Relaxed structures: MnRuAs

Biaxial strain was applied to MnRuAs in the (0001) plane. Positive strain is tensile. The atoms and the rest of the lattice relaxed, so that the only stress is the imposed one.

MnRuAs (P-62m), spin-polarized, unstable to distortion according to a learned potential, relaxed in PBE:
{"group": "P-62m", "cell": {"a": 6.521, "c": 3.618}, "sites": [["As", "1b", 0, 0, 0.5], ["As", "2c", "1/3", "2/3", 0], ["Mn", "3g", 0, 0.5955, 0.5], ["Ru", "3f", 0, 0.2575, 0]]}

MnRuAs (P-62m), -1% biaxial strain in the (0001) plane, spin-polarized, relaxed in PBE:
{"group": "P-62m", "cell": {"a": 6.456, "c": 3.656}, "sites": [["As", "1b", 0, 0, 0.5], ["As", "2c", "1/3", "2/3", 0], ["Mn", "3g", 0, 0.5931, 0.5], ["Ru", "3f", 0, 0.2571, 0]]}

MnRuAs (P-62m), -2% biaxial strain in the (0001) plane, spin-polarized, relaxed in PBE:
{"group": "P-62m", "cell": {"a": 6.391, "c": 3.695}, "sites": [["As", "1b", 0, 0, 0.5], ["As", "2c", "1/3", "2/3", 0], ["Mn", "3g", 0, 0.5905, 0.5], ["Ru", "3f", 0, 0.2567, 0]]}

MnRuAs (P-62m), -3% biaxial strain in the (0001) plane, spin-polarized, relaxed in PBE:
{"group": "P-62m", "cell": {"a": 6.325, "c": 3.736}, "sites": [["As", "1b", 0, 0, 0.5], ["As", "2c", "1/3", "2/3", 0], ["Mn", "3g", 0, 0.5876, 0.5], ["Ru", "3f", 0, 0.2563, 0]]}

MnRuAs (P-62m), -3% biaxial strain in the (0001) plane, other dimensions held, spin-polarized, relaxed in PBE:
{"group": "P-62m", "cell": {"a": 6.325, "c": 3.618}, "sites": [["As", "1b", 0, 0, 0.5], ["As", "2c", "1/3", "2/3", 0], ["Mn", "3g", 0, 0.5906, 0.5], ["Ru", "3f", 0, 0.2572, 0]]}
